Crystal record: Pb3HgSnTe5 (R3m)

Pb3HgSnTe5 was derived from Pb3CdSnTe5 (R3m; itself made from Pb4SnTe5 by substitution) by replacing Cd by Hg.

Method
Structure relaxed by PBEsol in our DFT code. Relaxed separately: the machine-learned potential PET-OMAD-S, r2SCAN (our DFT code) and the hybrid B3LYP (our DFT code).

Computing times, on virtual CPUs of a shared AMD EPYC server
Method | k-points | One run
PBEsol (our DFT code) | 6×6×6 | 66 s on 1 CPU
r2SCAN (our DFT code) | 6×6×6 | 85 s on 1 CPU
HSE06 (VASP) | 4×4×4 | not given
B3LYP (our DFT code) | 4×4×4 | 89 s on 6 CPUs
PET-OMAD-S | n/a | under 1 s on 1 CPU
One run is the wall time to compute the 10-atom cell from scratch, at fixed geometry with those k-points, plus any analysis of its bands, orbitals and charges, which differs between methods. Semilocal runs correct the energies, forces and stresses of HSE06 (VASP) and B3LYP (our DFT code) for a coarse k-mesh, and a single run's time leaves them out.

A machine-learned potential finds that this structure, once disturbed, distorts and gains at least 16 meV per atom. Spin-orbit coupling is left out of the properties listed below, though the crystal holds Hg, Pb and Te. B3LYP is a global hybrid with parameters that were fitted to molecules. A review of the runs doubts the band gap and volume per atom from B3LYP (our DFT code), as this method may have relaxed the cell to another structure than the given one.

Structure
The crystal is trigonal (R3m). Its primitive cell in fractional coordinates:
a, b, c = 4.481, 4.481, 18.339 Å; α, β, γ = 97.02°, 97.02°, 60°
Hg 0.2005 0.2005 0.6014
Sn 0.9988 0.9988 0.9963
Te 0.6982 0.6982 0.0946
Te 0.5037 0.5037 0.5112
Te 0.101 0.101 0.3029
Te 0.2999 0.2999 0.8997
Te 0.897 0.897 0.6911
Pb 0.598 0.598 0.7939
Pb 0.8028 0.8028 0.4085
Pb 0.4001 0.4001 0.2003

Sn has 6 Te at 3.13 to 3.14 Å; Hg has 6 Te at 3.06 Å.

Properties
Band gap (eV): PBEsol gives 0.00, r2SCAN gives 0.10
Formation energy (eV/atom): PBEsol gives −0.278, PET-OMAD-S gives −0.284, r2SCAN gives −0.352
Volume per atom (Å³): PBEsol gives 31.58, PET-OMAD-S gives 31.60, r2SCAN gives 32.96, B3LYP gives 38.91
Highest TO phonon at Γ (cm⁻¹): PBEsol gives 128, PET-OMAD-S gives 128, r2SCAN gives 126

It has no band gap in PBEsol.

Stability
At 0 K, PBEsol finds no imaginary vibration at the zone centre, though r2SCAN finds a vibration that is very soft or unstable.